Relaxed structures: MnTiO3

Shear strain was applied to MnTiO3 between [1-100] and [11-20]. The strain is the decrease of the right angle between them, in hundredths of a radian. Only the atoms relaxed in the strained cells.

MnTiO3 (R-3), +1.12% shear strain between [1-100] and [11-20], spin-polarized, relaxed in PBE (VASP):
{"group": "P-1", "cell": {"a": 5.117, "b": 5.142, "c": 5.616, "alpha": 62.95, "beta": 63.0, "gamma": 60.48}, "sites": [["Mn", "2i", 0.3559, 0.3569, 0.9293], ["O", "2i", 0.0496, 0.7789, 0.7352], ["O", "2i", 0.2217, 0.5633, 0.2658], ["O", "2i", 0.4378, 0.0496, 0.7345], ["Ti", "2i", 0.1461, 0.1477, 0.5604]]}

MnTiO3 (R-3), +2.25% shear strain between [1-100] and [11-20], spin-polarized, relaxed in PBE (VASP):
{"group": "P-1", "cell": {"a": 5.092, "b": 5.142, "c": 5.609, "alpha": 63.1, "beta": 63.2, "gamma": 60.97}, "sites": [["Mn", "2i", 0.3549, 0.3568, 0.9293], ["O", "2i", 0.0491, 0.7794, 0.7358], ["O", "2i", 0.2219, 0.5636, 0.2663], ["O", "2i", 0.4386, 0.0492, 0.7344], ["Ti", "2i", 0.1456, 0.1489, 0.5604]]}

MnTiO3 (R-3), +3.38% shear strain between [1-100] and [11-20], spin-polarized, relaxed in PBE (VASP):
{"group": "P-1", "cell": {"a": 5.067, "b": 5.143, "c": 5.601, "alpha": 63.25, "beta": 63.4, "gamma": 61.46}, "sites": [["Mn", "2i", 0.3539, 0.3567, 0.9293], ["O", "2i", 0.0487, 0.7799, 0.7363], ["O", "2i", 0.2221, 0.5639, 0.2667], ["O", "2i", 0.4394, 0.0489, 0.7343], ["Ti", "2i", 0.1451, 0.1501, 0.5604]]}
